Crystal record: Sb3AlP3As (Amm2)

Sb3AlP3As was built from In3AlP3As (Amm2; itself made from InP by substitution) by replacing In by Sb.

PBEsol: plane-wave DFT (our DFT code), gave the structure
HSE06: hybrid DFT (VASP), at the PBEsol geometry
PET-MAD-S 1.6: machine-learned potential, relaxed for itself

Computing times, on virtual CPUs of a shared AMD EPYC server
Method | k-points | One run
PBEsol (our DFT code) | 9×5×5 | 34 s on 1 CPU
HLE17 (VASP) | 9×5×5 | not given
HSEsol (VASP) | 5×3×3 | not given
HSE06 (VASP) | 10×6×6 | not given
PET-MAD-S 1.6 | n/a | under 1 s on 1 CPU
One run is the wall time to compute the 8-atom cell from scratch, at fixed geometry with those k-points, plus any analysis of its bands, orbitals and charges, which differs between methods. HSE06 (VASP) takes its exact exchange from every second k-point along each axis.

The cell's proportions changed by 101% as it relaxed. The formation energy's elemental references include orthorhombic P. HSE06 tends to make a metal's bands too wide and its moments too large, so a GGA is often nearer to measurement. The density of states is a broadened average over interpolated bands, and can be 20% or more from the value at the Fermi level itself.

data_Sb3AlP3As
_symmetry_space_group_name_H-M 'Amm2'
_symmetry_Int_Tables_number 38
_cell_length_a 3.899
_cell_length_b 11.008
_cell_length_c 7.745
_cell_angle_alpha 90
_cell_angle_beta 90
_cell_angle_gamma 90
loop_
_atom_site_label
_atom_site_fract_x
_atom_site_fract_y
_atom_site_fract_z
Al1 0 0 0.9249
P1 0.5 0 0.7033
P2 0 0.2608 0.4339
As1 0.5 0 0.16
Sb1 0.5 0.2532 0.2031
Sb2 0 0 0.4377

Formation energy (eV/atom): PBEsol gives −0.002, PET-MAD-S 1.6 gives 0.026
Volume per atom (Å³): PBEsol gives 20.77, PET-MAD-S 1.6 gives 22.33
Bulk modulus (GPa): PET-MAD-S 1.6 gives 42
Density of states within 0.4 eV of E_F (states/eV per atom): PBEsol gives 0.32, HSE06 gives 0.23

It has no band gap in PBEsol, and the states at the Fermi level are mainly Sb p and P p. It has none in HSE06 either. r2SCAN in our DFT code has no result, as its relaxation didn't settle in 14 steps. The hybrid HSE06 in our DFT code has no result, as its relaxation didn't settle in 14 steps.

At 0 K, PBEsol finds it unstable, with imaginary vibration at the zone centre (down to 76i cm⁻¹).